Crystal record: ScPTe (P4/nmm)

This crystal was derived from ScAsTe (P4/nmm) by replacing As by P.

How was it computed?
We optimised the atoms and lattice with plane-wave r2SCAN in our DFT code, keeping the symmetry. For comparison we relaxed it with the hybrid HSE06 (our DFT code), PBEsol (our DFT code) and the machine-learned potential PET-OMAD-S.

Computing times, on virtual CPUs of a shared AMD EPYC server
Method | k-points | One run
r2SCAN (our DFT code) | 9×9×4 | 36 s on 1 CPU
PBEsol (our DFT code) | 9×9×4 | 19 s on 1 CPU
r2SCAN+SOC (our DFT code) | 9×9×4 | 51 s on 1 CPU
SCAN+rVV10 (VASP) | 9×9×4 | not given
HSE06 (our DFT code) | 9×9×4 | 33 s on 6 CPUs
PET-OMAD-S | n/a | under 1 s on 1 CPU
One run is the wall time to compute the 6-atom cell from scratch, at fixed geometry with those k-points, plus any analysis of its bands, orbitals and charges, which differs between methods.

The cell's proportions changed by 26% as it relaxed. The formation energy's elemental references include orthorhombic P. HSE06 tends to make a metal's bands too wide and its moments too large, so a GGA is often nearer to measurement. The density of states is a broadened average over interpolated bands, and can be 20% or more from the value at the Fermi level itself.

What does the calculation predict?
Property | r2SCAN | HSE06 | PBEsol | PET-OMAD-S
Formation energy (eV/atom) | −1.096 | −1.090 | −1.038 | −1.033
Volume per atom (Å³) | 23.14 | 23.03 | 21.39 | 21.49
Density of states at E_F (states/eV per atom) | 0.41 | 0.31 | 0.41 | n/a

It has no band gap in r2SCAN, and the states at the Fermi level are mainly Te p and Sc d. It has none in HSE06 either.

What is known of its stability?
At 0 K, r2SCAN finds a vibration that is very soft or unstable.

Where are the atoms?
Tetragonal, P4/nmm (No. 129, origin choice 1), with a = 3.644 Å, c = 10.459 Å
Sc 2c (1/2, 0, 0.1989)
P 2a (0, 0, 0)
Te 2c (0, 1/2, 0.3360)